Relaxed structures: ZrSnS4

Sheets with different numbers of (100) layers were taken from layered ZrSnS4, stacked as in the bulk. Indices refer to the conventional cell of the ordered crystal (C2/m). Each sheet stands free in vacuum, and its atoms and in-plane lattice relaxed.

ZrSnS4 (C2/m), relaxed in r2SCAN+D3(BJ):
{"group": "C2/m", "cell": {"a": 13.507, "b": 3.66, "c": 12.758, "beta": 118.89}, "sites": [["S", "4i", 0.1232, 0, 0.2262], ["S", "4i", 0.1277, 0.5, 0.9816], ["S", "4i", 0.1282, 0, 0.7284], ["S", "4i", 0.1301, 0.5, 0.4853], ["Sn", "4i", 0.2471, 0.5, 0.874], ["Zr", "4i", 0.2402, 0.5, 0.372]]}

ZrSnS4 (C2/m), relaxed in rVV10:
{"group": "C2/m", "cell": {"a": 13.502, "b": 3.711, "c": 12.979, "beta": 119.67}, "sites": [["S", "4i", 0.1187, 0, 0.2262], ["S", "4i", 0.124, 0.5, 0.9802], ["S", "4i", 0.1262, 0, 0.7236], ["S", "4i", 0.1289, 0.5, 0.486], ["Sn", "4i", 0.2458, 0.5, 0.8729], ["Zr", "4i", 0.236, 0.5, 0.3716]]}

A sheet of ZrSnS4 (C2/m), 1 layer, relaxed in r2SCAN+D3(BJ):
12
Lattice="3.6662 0 0 0 12.7589 0 0 0 16.081" pbc="T T F"
S 0 2.066 6.494
S 1.833 5.366 6.645
S 0 8.44 6.636
S 1.833 11.659 6.58
Zr 1.833 3.168 7.873
Sn 1.833 9.53 8.03
Sn 0 12.703 8.051
Zr 0 6.306 8.208
S 1.833 1.033 9.445
S 0 4.107 9.436
S 0 10.574 9.501
S 1.833 7.407 9.587

A sheet of ZrSnS4 (C2/m), 1 layer, relaxed in rVV10:
12
Lattice="3.711 0 0 0 12.9432 0 0 0 16.081" pbc="T T F"
S 0 2.127 6.435
S 1.855 11.829 6.545
S 0 8.517 6.638
S 1.855 5.482 6.654
Zr 1.855 3.237 7.8
Sn 1.855 9.662 8.025
Sn 0 12.892 8.056
Zr 0 6.374 8.281
S 1.855 1.093 9.443
S 0 4.129 9.427
S 0 10.725 9.536
S 1.855 7.484 9.646

A sheet of ZrSnS4 (C2/m), 2 layers, relaxed in r2SCAN+D3(BJ):
24
Lattice="3.6651 0 0 0 12.7568 0 0 0 21.9387" pbc="T T F"
S 0 2.06 6.486
S 1.833 11.657 6.537
S 1.833 5.33 6.606
S 0 8.422 6.573
Zr 1.833 3.155 7.877
Sn 1.833 9.515 7.965
Sn 0 12.691 8.015
Zr 0 6.293 8.152
S 1.833 1.011 9.426
S 0 4.113 9.423
S 0 10.547 9.441
S 1.833 7.395 9.523
S 1.833 11.548 12.415
S 0 2.074 12.516
S 1.833 5.176 12.512
S 0 8.397 12.498
Zr 0 12.651 13.787
Sn 0 6.253 13.923
Sn 1.833 9.429 13.974
Zr 1.833 3.032 14.061
S 1.833 0.857 15.333
S 1.833 7.286 15.402
S 0 10.521 15.366
S 0 4.128 15.452

A sheet of ZrSnS4 (C2/m), 2 layers, relaxed in rVV10:
24
Lattice="3.7126 0 0 0 12.9585 0 0 0 21.9387" pbc="T T F"
S 0 2.123 6.461
S 1.856 11.853 6.532
S 1.856 5.448 6.625
S 0 8.52 6.59
Zr 1.856 3.231 7.834
Sn 1.856 9.666 7.978
Sn 0 12.902 8.055
Zr 0 6.373 8.228
S 0 4.153 9.439
S 1.856 1.08 9.459
S 0 10.709 9.501
S 1.856 7.479 9.593
S 1.856 11.765 12.346
S 0 8.534 12.438
S 0 2.132 12.499
S 1.856 5.205 12.479
Zr 0 12.871 13.711
Sn 0 6.341 13.884
Sn 1.856 9.578 13.96
Zr 1.856 3.054 14.105
S 1.856 0.837 15.313
S 0 10.724 15.349
S 1.856 7.39 15.407
S 0 4.162 15.478
